Orthorhombic Al2CrTeO8 from first principles

This crystal was derived from In2CrTeO8 (Cmmm) by replacing In by Al.

Structure relaxed by r2SCAN in the program VASP. Also run on that structure: the hybrid HSE06 (VASP). Relaxed separately: PBEsol (VASP).

Computing times, on virtual CPUs of a shared Intel Xeon server
Method | k-points | One run
r2SCAN (VASP) | 7×7×5 | 4 min on 4 CPUs
PBEsol (VASP) | 7×7×5 | 4.3 min on 6 CPUs
HSE06 (VASP) | 4×4×3 | 10 min on 16 CPUs
One run is the wall time to compute the 12-atom cell from scratch, at fixed geometry with those k-points, plus any analysis of its bands, orbitals and charges, which differs between methods.

Spin-orbit coupling is left out of the properties listed below, though the crystal holds Te. The density of states is a broadened average over interpolated bands, and can be 20% or more from the value at the Fermi level itself. The spins were started parallel, and another order may lie lower.

The crystal is orthorhombic (Cmmm). Its primitive cell in fractional coordinates:
a, b, c = 4.432, 4.432, 5.875 Å; α, β, γ = 90°, 90°, 91.68°
O 0.1984 0.1984 0
O 0.8016 0.8016 0
O 0.1914 0.1914 0.5
O 0.8086 0.8086 0.5
O 0.6982 0.3018 0.2528
O 0.3018 0.6982 0.7472
O 0.3018 0.6982 0.2528
O 0.6982 0.3018 0.7472
Cr 0.5 0.5 0
Al 0 0 0.2437
Al 0 0 0.7563
Te 0.5 0.5 0.5

Property | r2SCAN | HSE06 | PBEsol
Band gap (eV) | 0.37 | 2.06 | 0.00
Formation energy (eV/atom) | −2.332 | n/a | −2.162
Spin moment per atom (μB) | 0.17 | 0.17 | 0.17
Volume per atom (Å³) | 9.61 | n/a | 9.67
Density of states within 0.4 eV of E_F (states/eV per atom) | n/a | n/a | 0.18

In r2SCAN the valence edge is mainly Cr d and O p; the conduction edge is mainly Cr d and O p. PBEsol+DMFT in the program w2dynamics has no result, as its self-consistent loop didn't settle.

At 0 K, the machine-learned potential PET-OMat-S finds no imaginary vibration in a supercell of 48 atoms.